Relaxed structures: FeSe2

Films of FeSe2 with (100) faces were cut to different thicknesses. Each has the bulk's composition, and bare surfaces. The in-plane lattice was held at the bulk's, and all atoms relaxed.

FeSe2 (Pnnm), relaxed in LDA (VASP):
{"group": "Pnnm", "cell": {"a": 4.696, "b": 5.657, "c": 3.524}, "sites": [["Fe", "2a", 0, 0, 0], ["Se", "4g", 0.2192, 0.3663, 0]]}

The (100) surface of FeSe2 (Pnnm), 4.7 Å film, relaxed in LDA (VASP) (doubtful):
6
Lattice="5.6571 0 0 0 3.5243 0 0 0 17.4062" pbc="T T F"
Se 1.897 0 6.45
Fe 0.136 0 7.731
Se 3.625 0 8.475
Se 0.796 1.762 8.931
Fe 2.964 1.762 9.675
Se 4.725 1.762 10.956

The (100) surface of FeSe2 (Pnnm), 7.0 Å film, relaxed in LDA (VASP) (doubtful):
9
Lattice="5.6571 0 0 0 3.5243 0 0 0 19.7541" pbc="T T F"
Se 1.865 0 6.461
Fe 0.064 0 7.699
Se 3.573 0 8.483
Se 0.768 1.762 8.853
Fe 2.829 1.762 9.877
Se 4.889 1.762 10.901
Se 2.085 0 11.271
Fe 5.593 0 12.055
Se 3.793 0 13.293

The (100) surface of FeSe2 (Pnnm), 9.4 Å film, relaxed in LDA (VASP) (doubtful):
12
Lattice="5.6571 0 0 0 3.5243 0 0 0 22.1021" pbc="T T F"
Se 1.905 0 6.474
Fe 0.094 0 7.703
Se 3.611 0 8.47
Se 0.777 1.762 8.845
Fe 2.846 1.762 9.891
Se 4.91 1.762 10.915
Se 2.082 0 11.187
Fe 0.018 0 12.211
Se 3.605 0 13.257
Se 0.782 1.762 13.632
Fe 2.922 1.762 14.399
Se 4.733 1.762 15.628

The (100) surface of FeSe2 (Pnnm), 11.7 Å film, relaxed in LDA (VASP) (doubtful):
15
Lattice="5.6571 0 0 0 3.5243 0 0 0 24.45" pbc="T T F"
Se 1.866 0 6.468
Fe 0.057 0 7.701
Se 3.574 0 8.463
Se 0.74 1.762 8.849
Fe 2.809 1.762 9.885
Se 4.875 1.762 10.905
Se 2.068 0 11.185
Fe 0 0 12.225
Se 3.589 0 13.265
Se 0.782 1.762 13.545
Fe 2.848 1.762 14.565
Se 4.918 1.762 15.601
Se 2.083 0 15.987
Fe 5.6 0 16.749
Se 3.792 0 17.982
